Orthorhombic IrNiRuSi6 from first principles

This crystal was modelled from CoNi2Si6 (Immm; itself made from NiSi2 by substitution) by replacing 50% of the Ni by Ru in an ordered pattern, then replacing Co by Ir.

How was it computed?
Structure relaxed by PBEsol in the program VASP. Relaxed separately: the machine-learned potential PET-OMat-S.

Computing times, on virtual CPUs of a shared server
Method | k-points | One run
PBEsol (VASP) | 9×9×9 | 3.8 min on 2 CPUs
PET-OMat-S | n/a | under 1 s on 1 CPU
One run is the wall time to compute the 9-atom cell from scratch, at fixed geometry with those k-points, plus any analysis of its bands, orbitals and charges, which differs between methods.

The density of states is a broadened average over interpolated bands, and can be 20% or more from the value at the Fermi level itself. The properties listed below are for a state with no moment on Ni.

What does the calculation predict?
Property | Method and value
Formation energy (eV/atom) | PBEsol gives −0.470, PET-OMat-S gives −0.397
Volume per atom (Å³) | PBEsol gives 14.33, PET-OMat-S gives 14.76
Bulk modulus (GPa) | PET-OMat-S gives 161
Density of states at E_F (states/eV per atom) | PBEsol gives 0.35

It has no band gap in PBEsol.

What is known of its stability?
At 0 K, PET-OMat-S finds no imaginary vibration in a supercell of 72 atoms.

Where are the atoms?
The crystal is orthorhombic (Imm2). Its primitive cell in POSCAR format:
IrNiRuSi6
1.0
3.8776 0 0
0 5.669 0
-1.9388 2.8345 5.8658
Si Ir Ru Ni
6 1 1 1
Direct
0.6708 0.57 0.3415
0.6708 0.0884 0.3415
0.3316 0.9366 0.6631
0.3316 0.4003 0.6631
0.9978 0.2368 0.9957
0.9978 0.7675 0.9957
0.4955 0.5045 0.991
0.1707 0.8293 0.3414
0.8335 0.1665 0.667